Relaxed structures: AgGaSe2

The amount of Ge in AgGaSe2 was varied, by putting it in place of one Se atom in cells of 32 and 8 atoms. In each cell the atoms and the lattice relaxed.

AgGaSe2 (I-42d), relaxed in revTPSS (VASP):
{"group": "I-42d", "cell": {"a": 6.012, "c": 11.019}, "sites": [["Ag", "4a", 0, 0, 0], ["Ga", "4b", 0, 0, 0.5], ["Se", "8d", 0.2198, 0.75, 0.625]]}

Ge substituting for Se in AgGaSe2 (I-42d), 6.25% Ge, relaxed in HSE06 (our DFT code):
32
Lattice="5.9029 -6.1258 -0.1256 5.9029 6.1258 -0.1256 -6.1416 0 11.1968" pbc="T T T"
Ag 11.686 0.017 -0.21
Ga 3.054 -3.108 -0.006
Se 7.598 -1.445 1.121
Se 1.642 -1.627 1.267
Se 4.217 1.492 1.252
Se 4.391 -4.528 1.525
Ga 2.854 -0.034 2.617
Ga 8.852 0.017 2.603
Ag 5.853 3.091 2.647
Ag 6.231 -2.881 2.901
Se 4.336 -1.379 4.022
Se 7.289 1.276 3.995
Ge 1.386 1.217 4.12
Se 4.34 4.747 4.093
Ag 2.444 3.245 5.214
Ga 5.726 0.017 5.387
Ag 2.823 -3.035 5.468
Ga -0.081 -0.034 5.624
Se 4.285 1.598 6.59
Se 1.131 -1.627 6.974
Se -1.444 1.492 6.989
Se 1.078 4.681 6.994
Ga -0.281 -3.108 8.247
Ag 2.892 0.017 8.2
Ga -0.16 3.042 8.321
Ag -3.097 0.088 8.483
Se 4.218 -1.808 9.593
Se 1.374 1.685 9.638
Se 1.16 -4.441 9.674
Se -1.685 -1.799 9.719
Ga 2.694 -3.084 10.991
Ag -0.272 0.088 10.954

Ge substituting for Se in AgGaSe2 (I-42d), 6.25% Ge, relaxed in PBEsol (our DFT code):
32
Lattice="5.7823 -6.0268 -0.1389 5.7823 6.0268 -0.1389 -6.0405 0 11.2081" pbc="T T T"
Ag 11.397 0.029 -0.239
Ga 2.999 -3.068 0.003
Se 7.397 -1.398 1.094
Se 1.548 -1.597 1.244
Se 4.172 1.47 1.256
Se 4.37 -4.448 1.544
Ga 2.77 -0.028 2.611
Ga 8.683 0.01 2.597
Ag 5.746 3.053 2.632
Ag 6.123 -2.82 2.867
Se 4.225 -1.423 3.998
Se 7.131 1.291 3.977
Ge 1.349 1.229 4.116
Se 4.255 4.604 4.096
Ag 2.356 3.207 5.226
Ga 5.579 0.01 5.358
Ag 2.734 -2.974 5.462
Ga -0.072 -0.028 5.621
Se 4.11 1.579 6.55
Se 1.149 -1.597 6.989
Se -1.475 1.47 6.976
Se 1.083 4.629 7
Ga -0.301 -3.068 8.23
Ag 2.865 0.029 8.193
Ga -0.16 2.984 8.314
Ag -3.026 0.106 8.507
Se 4.111 -1.759 9.581
Se 1.343 1.593 9.63
Se 1.097 -4.434 9.671
Se -1.672 -1.743 9.72
Ag -0.317 0.106 10.934
Ga 2.599 -3.042 10.988

Ge substituting for Se in AgGaSe2 (I-42d), 6.25% Ge, relaxed in r2SCAN (our DFT code):
32
Lattice="5.8748 -6.119 -0.138 5.8748 6.119 -0.138 -6.1371 0 11.1361" pbc="T T T"
Ag 11.557 0.036 -0.261
Ga 3.03 -3.111 -0.004
Se 7.536 -1.429 1.077
Se 1.613 -1.602 1.221
Se 4.204 1.504 1.261
Se 4.372 -4.519 1.527
Ga 2.825 -0.03 2.595
Ga 8.804 0.003 2.571
Ag 5.857 3.12 2.623
Ag 6.224 -2.898 2.874
Se 4.305 -1.401 3.97
Se 7.245 1.27 3.952
Ge 1.37 1.209 4.09
Se 4.31 4.718 4.071
Ag 2.392 3.221 5.168
Ga 5.686 0.003 5.333
Ag 2.758 -2.999 5.419
Ga -0.084 -0.03 5.585
Se 4.244 1.6 6.515
Se -1.463 1.504 6.918
Se 1.127 -1.602 6.958
Se 1.079 4.69 6.965
Ga -0.29 -3.111 8.183
Ag 2.933 0.036 8.164
Ga -0.163 3.029 8.254
Ag -3.048 0.113 8.46
Se 4.177 -1.837 9.52
Se 1.127 -4.465 9.608
Se 1.352 1.654 9.569
Se -1.698 -1.817 9.658
Ga 2.641 -3.09 10.924
Ag -0.348 0.113 10.855

Ge substituting for Se in AgGaSe2 (I-42d), 25% Ge, relaxed in HSE06 (our DFT code):
8
Lattice="-5.5218 0 0.5819 0 6.4767 0 3.3093 -3.2383 -5.689" pbc="T T T"
Ga 0.723 -0.039 -5.33
Se -0.968 1.481 -4.226
Se 1.791 -1.757 -3.871
Ga 0.1 3.2 -2.767
Ag -2.222 0.268 -2.226
Ge -1.243 4.591 -1.204
Se -4.004 1.704 -0.913
Ag -0.264 0.268 -0.183

Ge substituting for Se in AgGaSe2 (I-42d), 25% Ge, relaxed in PBEsol (our DFT code):
8
Lattice="-5.4229 0 0.6494 0 6.4393 0 3.3261 -3.2196 -5.6276" pbc="T T T"
Ga 0.84 -0.043 -5.235
Se -0.942 1.423 -4.184
Se 1.864 -1.796 -3.77
Ga 0.082 3.176 -2.72
Ag -2.151 0.322 -2.181
Ge -1.202 4.614 -1.163
Se -3.914 1.64 -0.839
Ag -0.253 0.322 -0.145

Ge substituting for Se in AgGaSe2 (I-42d), 25% Ge, relaxed in r2SCAN (our DFT code):
8
Lattice="-5.5246 0 0.5303 0 6.4395 0 3.2603 -3.2197 -5.6669" pbc="T T T"
Ga 0.656 -0.026 -5.335
Se -1.006 1.5 -4.213
Se 1.753 -1.719 -3.889
Ga 0.091 3.194 -2.767
Ag -2.235 0.225 -2.219
Ge -1.257 4.553 -1.218
Se -4.019 1.706 -0.953
Ag -0.279 0.225 -0.216

Ge substituting for Se in AgGaSe2 (I-42d), 25% Ge, relaxed in revTPSS (VASP):
8
Lattice="-5.4955 0 0.7156 0 6.434 0 3.4374 -3.217 -5.6313" pbc="T T T"
Ga 0.972 -0.086 -5.228
Se -0.863 1.4 -4.245
Se 1.898 -1.817 -3.666
Ga 0.062 3.131 -2.682
Ag -2.101 0.401 -2.201
Ge -1.201 4.626 -1.139
Se -3.949 1.593 -0.782
Ag -0.302 0.401 -0.078
